Crystal record: Ga2Al2BiSb3 (C2)

Ga2Al2BiSb3 was modelled from GaAlBi2 (I-42d) by replacing 75% of the Bi by Sb in an ordered pattern.

We optimised the atoms and lattice with plane-wave r2SCAN in our DFT code, keeping the symmetry. We then ran the hybrid HSE06 (VASP) on the result. For comparison we relaxed it with PBEsol (our DFT code).

Computing times, on virtual CPUs of a shared Intel Xeon server
Method | k-points | One run
r2SCAN (our DFT code) | 6×6×6 | 3.1 min on 2 CPUs
PBEsol (our DFT code) | 6×6×6 | 2.8 min on 1 CPU
r2SCAN+rVV10 (our DFT code) | 6×6×6 | 2 min on 1 CPU
mTASK (VASP) | 6×6×6 | not given
TPSSh (VASP) | 3×3×3 | not given
HSE06 (VASP) | 3×3×3 | not given
One run is the wall time to compute the 8-atom cell from scratch, at fixed geometry with those k-points, plus any analysis of its bands, orbitals and charges, which differs between methods.

Spin-orbit coupling is left out of the properties listed below, though the crystal holds Bi and Sb.

Property | Method and value
Band gap (eV) | r2SCAN gives 0.70, HSE06 gives 0.94, PBEsol gives 0.28
Formation energy (eV/atom) | r2SCAN gives −0.186, PBEsol gives −0.065
Volume per atom (Å³) | r2SCAN gives 29.86, PBEsol gives 29.56
Bulk modulus (GPa) | PBEsol gives 50
Harmonic-mean electron mass (m_e) | r2SCAN gives 0.041
Harmonic-mean hole mass (m_e) | r2SCAN gives 0.09

In r2SCAN the gap is direct; the valence edge is mainly Sb p and Bi p. mTASK in the program VASP disagrees on the band gap, giving 1.28 eV.

At 0 K, r2SCAN finds no imaginary vibration at the zone centre. Its r2SCAN energy of mixing from GaAlBi2 and GaAlSb2 in the I-42d structure is +4 meV/atom.

data_Ga2Al2BiSb3
_symmetry_space_group_name_H-M 'C2'
_symmetry_Int_Tables_number 5
_cell_length_a 13.874
_cell_length_b 6.204
_cell_length_c 6.205
_cell_angle_alpha 90
_cell_angle_beta 116.55
_cell_angle_gamma 90
loop_
_atom_site_label
_atom_site_fract_x
_atom_site_fract_y
_atom_site_fract_z
Al1 0.3731 0.1298 0.1279
Ga1 0.1266 0.1202 0.3813
Sb1 0 0.8764 0.5
Sb2 0.25 0.3749 0.7478
Bi1 0 0.3737 0